Relaxed structures: LuCo3B2

One point defect at a time was put into LuCo3B2: Co vacancy; H interstitial. The perfect cell has 36 atoms. Its lattice was held, and the atoms relaxed.

LuCo3B2 (P6/mmm), relaxed in r2SCAN:
{"group": "P6/mmm", "cell": {"a": 4.93, "c": 2.962}, "sites": [["B", "2c", "1/3", "2/3", 0], ["Co", "3g", 0, 0.5, 0.5], ["Lu", "1a", 0, 0, 0]]}

LuCo3B2 (P6/mmm), relaxed in r2SCAN+rVV10:
{"group": "P6/mmm", "cell": {"a": 4.916, "c": 2.956}, "sites": [["B", "2c", "1/3", "2/3", 0], ["Co", "3g", 0, 0.5, 0.5], ["Lu", "1a", 0, 0, 0]]}

A neutral Co vacancy in LuCo3B2 (P6/mmm), 36-atom cell, relaxed in r2SCAN:
{"group": "C2/m", "cell": {"a": 12.833, "b": 8.538, "c": 7.707, "beta": 117.65}, "sites": [["B", "8j", 0.0837, 0.3324, 0.4177], ["B", "8j", 0.0848, 0.1611, 0.915], ["B", "8j", 0.2496, 0.1706, 0.7488], ["Co", "2d", 0, 0.5, 0.5], ["Co", "4e", 0.25, 0.25, 0], ["Co", "4f", 0.25, 0.25, 0.5], ["Co", "4i", 0.1683, 0.5, 0.332], ["Co", "4i", 0.1695, 0, 0.83], ["Co", "8j", 0.0805, 0.2469, 0.16], ["Co", "8j", 0.082, 0.2499, 0.6666], ["Lu", "4i", 0.0818, 0, 0.414], ["Lu", "4i", 0.0826, 0.5, 0.914], ["Lu", "4i", 0.2497, 0.5, 0.751]]}

A neutral Co vacancy in LuCo3B2 (P6/mmm), 36-atom cell, relaxed in PBEsol:
{"group": "C2/m", "cell": {"a": 12.913, "b": 8.456, "c": 7.718, "beta": 118.55}, "sites": [["B", "8j", 0.0841, 0.3334, 0.418], ["B", "8j", 0.0847, 0.1626, 0.916], ["B", "8j", 0.2496, 0.1712, 0.749], ["Co", "2d", 0, 0.5, 0.5], ["Co", "4e", 0.25, 0.25, 0], ["Co", "4f", 0.25, 0.25, 0.5], ["Co", "4i", 0.1688, 0.5, 0.3314], ["Co", "4i", 0.169, 0, 0.8307], ["Co", "8j", 0.0804, 0.2466, 0.1611], ["Co", "8j", 0.0819, 0.25, 0.6668], ["Lu", "4i", 0.0819, 0, 0.4141], ["Lu", "4i", 0.0826, 0.5, 0.9145], ["Lu", "4i", 0.2499, 0.5, 0.751]]}

A neutral Co vacancy in LuCo3B2 (P6/mmm), 36-atom cell, relaxed in r2SCAN+rVV10:
{"group": "C2/m", "cell": {"a": 12.807, "b": 8.515, "c": 7.689, "beta": 117.69}, "sites": [["B", "8j", 0.0838, 0.3323, 0.4177], ["B", "8j", 0.0847, 0.1598, 0.9154], ["B", "8j", 0.2497, 0.1708, 0.7489], ["Co", "2d", 0, 0.5, 0.5], ["Co", "4e", 0.25, 0.25, 0], ["Co", "4f", 0.25, 0.25, 0.5], ["Co", "4i", 0.1682, 0.5, 0.3318], ["Co", "4i", 0.1697, 0, 0.83], ["Co", "8j", 0.0804, 0.2466, 0.1602], ["Co", "8j", 0.082, 0.2498, 0.6669], ["Lu", "4i", 0.082, 0, 0.4143], ["Lu", "4i", 0.0826, 0.5, 0.9141], ["Lu", "4i", 0.2495, 0.5, 0.7506]]}

A neutral H interstitial in LuCo3B2 (P6/mmm), 36-atom cell, relaxed in r2SCAN:
37
Lattice="-2.4648 -4.2692 5.9242 4.9296 0 5.9242 -2.4648 4.2692 5.9242" pbc="T T T"
Lu -0.015 0.048 2.97
Co 2.458 -0.019 4.44
Co -1.218 2.153 4.409
Co -1.162 -2.13 4.707
Lu 0.014 0.091 5.934
B 2.515 1.378 5.925
B 0.44 -2.575 5.951
B -2.431 -1.334 5.986
H -1.361 -3.589 7.311
Co -1.172 -2.049 7.427
Co 2.489 -0.006 7.4
Co -1.244 2.18 7.374
Co 1.258 2.159 7.365
Co -2.446 0.069 7.465
Co 1.31 -2.085 7.656
B -2.801 1.651 8.848
B 0.022 2.889 8.8
B 2.853 -1.632 8.933
B -2.425 -1.336 8.908
Lu 0.025 0.025 8.88
B 2.467 1.388 8.853
B 0.068 -2.826 8.968
Co -1.245 2.14 10.095
Co 2.504 -0.023 10.297
Co 1.216 2.113 10.326
Co -1.2 -2.112 10.376
Co 1.307 -2.143 10.393
Co -2.443 0.054 10.376
B -2.473 -1.351 11.817
Lu 0.051 -0.042 11.823
B 2.479 1.387 11.764
B -0.318 2.661 11.789
Lu 2.382 4.213 11.787
Co 1.217 2.152 13.077
Co 1.267 -2.107 13.334
Co -2.402 0.053 13.273
Lu 0.021 -0.035 14.8

A neutral H interstitial in LuCo3B2 (P6/mmm), 36-atom cell, relaxed in PBEsol:
37
Lattice="-2.4411 -4.228 5.9775 4.8821 0 5.9775 -2.4411 4.228 5.9775" pbc="T T T"
Lu -0.012 0.046 3.004
Co -1.204 2.135 4.429
Co 2.438 -0.009 4.496
Co -1.161 -2.107 4.72
B -2.388 1.374 5.915
B 0.396 -2.584 5.999
B -2.443 -1.319 6.018
Lu 0.015 0.086 5.986
H -1.369 -3.575 7.388
Co -1.162 -2.034 7.44
Co 1.247 2.139 7.415
Co 2.464 0 7.47
Co -2.417 0.059 7.53
Co -1.225 2.156 7.493
Co 1.288 -2.069 7.701
B 2.421 1.403 8.936
B -2.737 1.606 8.935
B 0.061 2.873 8.9
B 0.029 -2.816 9.021
B 2.793 -1.583 9
B -2.38 -1.348 8.979
Lu 0.024 0.026 8.959
Co -1.222 2.124 10.215
Co 1.285 -2.117 10.436
Co 2.475 -0.011 10.387
Co -1.188 -2.092 10.484
Co -2.419 0.046 10.468
Co 1.211 2.1 10.469
B -2.471 -1.366 11.928
Lu 0.051 -0.036 11.931
B -0.286 2.664 11.91
Lu 2.369 4.183 11.89
B 0.068 -2.838 11.955
Co 1.216 2.131 13.218
Co -2.377 0.043 13.38
Co 1.254 -2.09 13.471
Lu 0.021 -0.031 14.928

A neutral H interstitial in LuCo3B2 (P6/mmm), 36-atom cell, relaxed in r2SCAN+rVV10:
37
Lattice="-2.4579 -4.2573 5.9128 4.9159 0 5.9128 -2.4579 4.2573 5.9128" pbc="T T T"
Lu -0.013 0.05 2.966
Co 2.452 -0.019 4.436
Co -1.215 2.146 4.399
Co -1.16 -2.124 4.7
B 0.435 -2.571 5.94
Lu 0.014 0.09 5.923
B 2.51 1.377 5.914
B -2.428 -1.323 5.973
H -1.361 -3.58 7.296
Co 1.255 2.153 7.349
Co -1.168 -2.042 7.408
Co 2.482 -0.007 7.386
Co -1.241 2.174 7.363
Co -2.438 0.069 7.456
Co 1.306 -2.078 7.642
B 2.459 1.388 8.835
B -2.795 1.647 8.832
B 0.025 2.884 8.784
B 0.064 -2.821 8.949
B 2.847 -1.627 8.914
B -2.417 -1.336 8.891
Lu 0.025 0.025 8.863
Co -1.241 2.133 10.076
Co 2.496 -0.023 10.272
Co 1.212 2.107 10.31
Co -1.196 -2.106 10.358
Co 1.303 -2.137 10.37
Co -2.437 0.054 10.356
B 2.476 1.377 11.743
B -2.469 -1.35 11.794
Lu 0.051 -0.041 11.8
B -0.316 2.656 11.767
Lu 2.378 4.202 11.763
Co 1.214 2.147 13.049
Co -2.394 0.053 13.244
Co 1.265 -2.102 13.309
Lu 0.019 -0.036 14.771
